Relaxed structures: Cd2HgTe3

The amount of Ga in Cd2HgTe3 was varied, by putting it in place of one Cd atom (site 2 of 2) in cells of 24 and 12 atoms. In each cell the atoms and the lattice relaxed.

Cd2HgTe3 (P3m1), relaxed in LAK (VASP):
{"group": "P3m1", "cell": {"a": 4.743, "c": 11.602}, "sites": [["Cd", "1a", 0, 0, 0.0013], ["Cd", "1c", "2/3", "1/3", 0.3325], ["Hg", "1b", "1/3", "2/3", 0.6667], ["Te", "1a", 0, 0, 0.751], ["Te", "1b", "1/3", "2/3", 0.4157], ["Te", "1c", "2/3", "1/3", 0.0829]]}

Cd2HgTe3 (P3m1), relaxed in WC (SIESTA):
{"group": "P3m1", "cell": {"a": 4.63, "c": 11.31}, "sites": [["Cd", "1a", 0, 0, 0.0014], ["Cd", "1c", "2/3", "1/3", 0.3325], ["Hg", "1b", "1/3", "2/3", 0.6669], ["Te", "1a", 0, 0, 0.7511], ["Te", "1b", "1/3", "2/3", 0.4153], ["Te", "1c", "2/3", "1/3", 0.0828]]}

Ga substituting for Cd (site 2 of 2) in Cd2HgTe3 (P3m1), 12.5% Ga, relaxed in PBEsol (VASP):
{"group": "P3m1", "cell": {"a": 9.223, "c": 11.183}, "sites": [["Cd", "1c", "2/3", "1/3", 0.9945], ["Cd", "3d", 0.0014, 0.5007, 0.3331], ["Cd", "3d", 0.1667, 0.3333, 0.0022], ["Ga", "1a", 0, 0, 0.3357], ["Hg", "1b", "1/3", "2/3", 0.6716], ["Hg", "3d", 0.3307, 0.1653, 0.6682], ["Te", "1a", 0, 0, 0.0912], ["Te", "1b", "1/3", "2/3", 0.4173], ["Te", "1c", "2/3", "1/3", 0.7432], ["Te", "3d", 0.1663, 0.3326, 0.7509], ["Te", "3d", 0.3261, 0.163, 0.4127], ["Te", "3d", 0.5009, 0.0018, 0.0817]]}

Ga substituting for Cd (site 2 of 2) in Cd2HgTe3 (P3m1), 12.5% Ga, relaxed in WC (SIESTA):
{"group": "P3m1", "cell": {"a": 9.286, "c": 11.276}, "sites": [["Cd", "1c", "2/3", "1/3", 0.9962], ["Cd", "3d", 0.0019, 0.501, 0.3318], ["Cd", "3d", 0.1666, 0.3332, 0.0026], ["Ga", "1a", 0, 0, 0.3355], ["Hg", "1b", "1/3", "2/3", 0.6726], ["Hg", "3d", 0.3314, 0.1657, 0.6676], ["Te", "1a", 0, 0, 0.0904], ["Te", "1b", "1/3", "2/3", 0.4179], ["Te", "1c", "2/3", "1/3", 0.7451], ["Te", "3d", 0.166, 0.3319, 0.7514], ["Te", "3d", 0.3274, 0.1637, 0.4125], ["Te", "3d", 0.5008, 0.0016, 0.0815]]}

Ga substituting for Cd (site 2 of 2) in Cd2HgTe3 (P3m1), 25% Ga, relaxed in PBEsol (VASP):
12
Lattice="4.0089 2.3145 0 -4.0089 2.3145 0 0 0 22.0143" pbc="T T T"
Cd 0 0 0.112
Te 1.336 2.315 1.047
Ga 1.336 2.315 3.767
Te -1.336 2.315 4.395
Hg -1.336 2.315 7.264
Te 0 0 8.135
Cd 0 0 10.962
Te 1.336 2.315 11.863
Cd 1.336 2.315 14.688
Te -1.336 2.315 15.591
Hg -1.336 2.315 18.423
Te 0 0 19.327

Ga substituting for Cd (site 2 of 2) in Cd2HgTe3 (P3m1), 25% Ga, relaxed in LAK (VASP):
12
Lattice="4.1263 2.3823 0 -4.1263 2.3823 0 0 0 22.7927" pbc="T T T"
Cd 0 0 0.109
Te 1.375 2.382 1.086
Ga 1.375 2.382 3.871
Te -1.375 2.382 4.551
Hg -1.375 2.382 7.538
Te 0 0 8.427
Cd 0 0 11.343
Te 1.375 2.382 12.291
Cd 1.375 2.382 15.215
Te -1.375 2.382 16.147
Hg -1.375 2.382 19.069
Te 0 0 20.015

Ga substituting for Cd (site 2 of 2) in Cd2HgTe3 (P3m1), 25% Ga, relaxed in WC (SIESTA):
12
Lattice="4.0409 2.333 0 -4.0409 2.333 0 0 0 22.1625" pbc="T T T"
Cd 0 0 0.106
Te 1.347 2.333 1.044
Ga 1.347 2.333 3.798
Te -1.347 2.333 4.436
Hg -1.347 2.333 7.32
Te 0 0 8.207
Cd 0 0 11.053
Te 1.347 2.333 11.941
Cd 1.347 2.333 14.773
Te -1.347 2.333 15.684
Hg -1.347 2.333 18.539
Te 0 0 19.451
